Relaxed structures: BaPtAl2

One point defect at a time was put into BaPtAl2: Al vacancy (site 1 of 2); Al vacancy (site 2 of 2); Ba vacancy. The perfect cell has 32 atoms. Its lattice was held, and the atoms relaxed.

BaPtAl2 (R3m), relaxed in r2SCAN:
{"group": "R3m", "cell": {"a": 4.383, "c": 18.394}, "sites": [["Al", "3a", 0, 0, 0.1896], ["Al", "3a", 0, 0, 0.4762], ["Ba", "3a", 0, 0, 0.9999], ["Pt", "3a", 0, 0, 0.8191]]}

BaPtAl2 (R3m), relaxed in PBEsol:
{"group": "R3m", "cell": {"a": 4.363, "c": 18.045}, "sites": [["Al", "3a", 0, 0, 0.5264], ["Al", "3a", 0, 0, 0.8082], ["Ba", "3a", 0, 0, 0.9997], ["Pt", "3a", 0, 0, 0.1809]]}

A neutral Al vacancy (site 1 of 2) in BaPtAl2 (R3m), 32-atom cell, relaxed in r2SCAN:
{"group": "R3m", "cell": {"a": 8.767, "c": 36.788}, "sites": [["Al", "3a", 0, 0, 0.0928], ["Al", "3a", 0, 0, 0.5965], ["Al", "3a", 0, 0, 0.7389], ["Al", "9b", 0.0007, 0.5004, 0.0955], ["Al", "9b", 0.1669, 0.3337, 0.0713], ["Al", "9b", 0.1709, 0.3418, 0.5737], ["Al", "9b", 0.1836, 0.3672, 0.9253], ["Ba", "3a", 0, 0, 0.5016], ["Ba", "3a", 0, 0, 0.9959], ["Ba", "9b", 0.1671, 0.3342, 0.334], ["Ba", "9b", 0.1689, 0.3378, 0.8337], ["Pt", "3a", 0, 0, 0.41], ["Pt", "3a", 0, 0, 0.9066], ["Pt", "9b", 0.0003, 0.5002, 0.4099], ["Pt", "9b", 0.1732, 0.3464, 0.2433]]}

A neutral Al vacancy (site 1 of 2) in BaPtAl2 (R3m), 32-atom cell, relaxed in PBEsol:
{"group": "R3m", "cell": {"a": 8.727, "c": 36.09}, "sites": [["Al", "3a", 0, 0, 0.2624], ["Al", "3a", 0, 0, 0.4025], ["Al", "3a", 0, 0, 0.9062], ["Al", "9b", 0.0003, 0.5001, 0.2632], ["Al", "9b", 0.0081, 0.504, 0.7607], ["Al", "9b", 0.0346, 0.5173, 0.4072], ["Al", "9b", 0.167, 0.334, 0.237], ["Ba", "3a", 0, 0, 0.0041], ["Ba", "3a", 0, 0, 0.4982], ["Ba", "9b", 0.0012, 0.5006, 0.9993], ["Ba", "9b", 0.0049, 0.5025, 0.4993], ["Pt", "3a", 0, 0, 0.0935], ["Pt", "3a", 0, 0, 0.5899], ["Pt", "9b", 0.0127, 0.5063, 0.0901], ["Pt", "9b", 0.1669, 0.3337, 0.9232]]}

A neutral Al vacancy (site 2 of 2) in BaPtAl2 (R3m), 32-atom cell, relaxed in r2SCAN:
{"group": "R3m", "cell": {"a": 8.767, "c": 36.788}, "sites": [["Al", "3a", 0, 0, 0.237], ["Al", "3a", 0, 0, 0.5952], ["Al", "3a", 0, 0, 0.7369], ["Al", "9b", 0.0011, 0.5005, 0.5935], ["Al", "9b", 0.0019, 0.501, 0.0945], ["Al", "9b", 0.0155, 0.5077, 0.7424], ["Al", "9b", 0.1669, 0.3339, 0.5708], ["Ba", "3a", 0, 0, 0.007], ["Ba", "3a", 0, 0, 0.5003], ["Ba", "9b", 0.0028, 0.5014, 0.0001], ["Ba", "9b", 0.1683, 0.3366, 0.8312], ["Pt", "3a", 0, 0, 0.4119], ["Pt", "3a", 0, 0, 0.9113], ["Pt", "9b", 0.01, 0.505, 0.4064], ["Pt", "9b", 0.1668, 0.3335, 0.2422]]}

A neutral Al vacancy (site 2 of 2) in BaPtAl2 (R3m), 32-atom cell, relaxed in PBEsol:
{"group": "R3m", "cell": {"a": 8.727, "c": 36.09}, "sites": [["Al", "3a", 0, 0, 0.2647], ["Al", "3a", 0, 0, 0.4042], ["Al", "3a", 0, 0, 0.7637], ["Al", "9b", 0.001, 0.5005, 0.7641], ["Al", "9b", 0.1672, 0.3343, 0.2379], ["Al", "9b", 0.1673, 0.3347, 0.7387], ["Al", "9b", 0.1745, 0.349, 0.5913], ["Ba", "3a", 0, 0, 0.4997], ["Ba", "3a", 0, 0, 0.9932], ["Ba", "9b", 0.0043, 0.5021, 0.5022], ["Ba", "9b", 0.1688, 0.3375, 0.333], ["Pt", "3a", 0, 0, 0.0883], ["Pt", "3a", 0, 0, 0.5883], ["Pt", "9b", 0.0003, 0.5002, 0.091], ["Pt", "9b", 0.1716, 0.3432, 0.9269]]}

A neutral Ba vacancy in BaPtAl2 (R3m), 32-atom cell, relaxed in r2SCAN:
{"group": "R3m", "cell": {"a": 8.767, "c": 36.788}, "sites": [["Al", "3a", 0, 0, 0.0701], ["Al", "3a", 0, 0, 0.2404], ["Al", "3a", 0, 0, 0.5969], ["Al", "3a", 0, 0, 0.7362], ["Al", "9b", 0.0023, 0.5011, 0.2383], ["Al", "9b", 0.005, 0.5025, 0.5918], ["Al", "9b", 0.1687, 0.3375, 0.4303], ["Al", "9b", 0.169, 0.338, 0.0764], ["Ba", "3a", 0, 0, 0.5005], ["Ba", "9b", 0.1667, 0.3333, 0.3357], ["Ba", "9b", 0.1675, 0.335, 0.8319], ["Pt", "3a", 0, 0, 0.4079], ["Pt", "3a", 0, 0, 0.909], ["Pt", "9b", 0.0001, 0.5, 0.4102], ["Pt", "9b", 0.0002, 0.5001, 0.9114]]}

A neutral Ba vacancy in BaPtAl2 (R3m), 32-atom cell, relaxed in PBEsol (doubtful: a reported test of magnetic order or of stability may not show what is said of it):
{"group": "R3m", "cell": {"a": 8.727, "c": 36.09}, "sites": [["Al", "3a", 0, 0, 0.2643], ["Al", "3a", 0, 0, 0.4023], ["Al", "3a", 0, 0, 0.7603], ["Al", "3a", 0, 0, 0.9338], ["Al", "9b", 0.0042, 0.5021, 0.2567], ["Al", "9b", 0.0055, 0.5027, 0.9018], ["Al", "9b", 0.1677, 0.3355, 0.0971], ["Al", "9b", 0.1698, 0.3395, 0.7398], ["Ba", "3a", 0, 0, 0.4999], ["Ba", "9b", 0.0041, 0.502, 0.5013], ["Ba", "9b", 0.1671, 0.3342, 0.3305], ["Pt", "3a", 0, 0, 0.0911], ["Pt", "3a", 0, 0, 0.5916], ["Pt", "9b", 0.0002, 0.5001, 0.0884], ["Pt", "9b", 0.1668, 0.3337, 0.9237]]}
